HfCo2Al5 (I4/mmm)

The starting structure is a calculated one, made by putting other elements into a structure from the Materials Project or the Crystallography Open Database and relaxing it with the learned potential PET-OMat.

Structure relaxed by r2SCAN in our DFT code. Also run on that structure: the hybrid HSE06 (our DFT code). Relaxed separately: PBEsol (our DFT code) and the machine-learned potential PET-OMat-S.

Computing times, on virtual CPUs of a shared AMD EPYC server
Method | k-points | One run
r2SCAN (our DFT code) | 10×10×10 | 49 s on 1 CPU
r2SCAN (VASP) | 10×10×10 | not given
PBEsol (our DFT code) | 10×10×10 | 35 s on 1 CPU
r2SCAN (our DFT code, second run) | 10×10×10 | 61 s on 1 CPU
HSE06 (our DFT code) | 10×10×10 | 2.9 min on 12 CPUs
PET-OMat-S | n/a | under 1 s on 1 CPU
One run is the wall time to compute the 8-atom cell from scratch, at fixed geometry with those k-points, plus any analysis of its bands, orbitals and charges, which differs between methods.

The properties listed below are for a state with no moment on Co. HSE06 tends to make a metal's bands too wide and its moments too large, so a GGA is often nearer to measurement. The density of states is a broadened average over interpolated bands, and can be 20% or more from the value at the Fermi level itself.

The crystal is tetragonal (I4/mmm). Its primitive cell in extended XYZ format, in Å:
8
Lattice="0 -3.9363 0 -3.9363 0 0 1.9682 -1.9682 -7.2864" pbc="T T T"
Al -1.968 -1.968 0
Al -1.968 -3.936 -5.103
Al 0 -1.968 -2.184
Al 0 -1.968 -5.103
Al -1.968 -3.936 -2.184
Co -1.968 -1.968 -3.768
Co 0 -3.936 -3.518
Hf 0 0 0

At 0 K, PBEsol finds no imaginary vibration at the zone centre.

Formation energy (eV/atom): r2SCAN gives −0.486, PBEsol gives −0.516, PET-OMat-S gives −0.502
Volume per atom (Å³): r2SCAN gives 14.11, PBEsol gives 14.06, PET-OMat-S gives 14.42
Bulk modulus (GPa): PBEsol gives 136, PET-OMat-S gives 126
Density of states at E_F (states/eV per atom): r2SCAN gives 0.41, HSE06 gives 0.22, PBEsol gives 0.46
Shear modulus (GPa): PBEsol gives 96, PET-OMat-S gives 94
Debye temperature from elasticity (K): PBEsol gives 529, PET-OMat-S gives 525
Highest phonon at Γ (cm⁻¹): PBEsol gives 386, PET-OMat-S gives 377

It has no band gap in r2SCAN, and the states at the Fermi level are mainly Co d and Hf d. It has none in HSE06 either.